Crystal record: BeSiP2 (Amm2)

This crystal was derived from BeSiSb2 (I-42d) by rearranging the Be and Si atoms into a pattern of space group Amm2, then replacing Sb by P.

We optimised the atoms and lattice with plane-wave r2SCAN in VASP, keeping the symmetry. For comparison we relaxed it with the hybrid HSE06 (VASP) and PBEsol (VASP).

Computing times, on virtual CPUs of a shared Intel Xeon server
Method | k-points | One run
r2SCAN (VASP) | 4×4×3 | 2.7 min on 1 CPU
PBEsol (VASP) | 4×4×3 | 49 s on 1 CPU
HSE06 (VASP) | 3×3×2 | 66 s on 16 CPUs
One run is the wall time to compute the 16-atom cell from scratch, at fixed geometry with those k-points, plus any analysis of its bands, orbitals and charges, which differs between methods. Semilocal runs correct the energies, forces and stresses of HSE06 (VASP) for a coarse k-mesh, and a single run's time leaves them out.

The formation energy's elemental references include orthorhombic P. The HSE06 k-mesh is coarse, which can put its gap about 0.1 eV off.

The crystal is orthorhombic (Amm2). Its primitive cell in POSCAR format:
BeSiP2
1.0
-2.5578 2.5578 5.1022
2.5578 -2.5578 5.1022
5.1191 5.1191 0
Be Si P
4 4 8
Direct
0.524 0.9936 0.25
0.9915 0.9915 0.0083
0.9936 0.524 0.25
0.9915 0.9915 0.4917
0.9778 0.5074 0.75
0.5073 0.5073 0.49
0.5074 0.9778 0.75
0.5073 0.5073 0.01
0.3665 0.3665 0.25
0.8848 0.8848 0.75
0.3626 0.8863 0.0094
0.8863 0.3626 0.4906
0.8781 0.8781 0.25
0.3725 0.3725 0.75
0.3626 0.8863 0.4906
0.8863 0.3626 0.0094

Be has 4 P at 2.09 to 2.23 Å; Si has 4 P at 2.24 to 2.33 Å.

Property | r2SCAN | HSE06 | PBEsol
Band gap (eV) | 0.32 | 0.71 | 0.00
Formation energy (eV/atom) | −0.365 | −0.360 | −0.302
Volume per atom (Å³) | 16.70 | 16.55 | 16.49
Bulk modulus (GPa) | 96 | n/a | 94
Harmonic-mean electron mass (m_e) | 0.289 | 0.284 | n/a
Shear modulus (GPa) | 73 | n/a | 64

In r2SCAN the gap is indirect; the valence edge is mainly P p and Be p; the conduction edge is mainly Si p and P s.

At 0 K, PBEsol finds no imaginary vibration at the zone centre.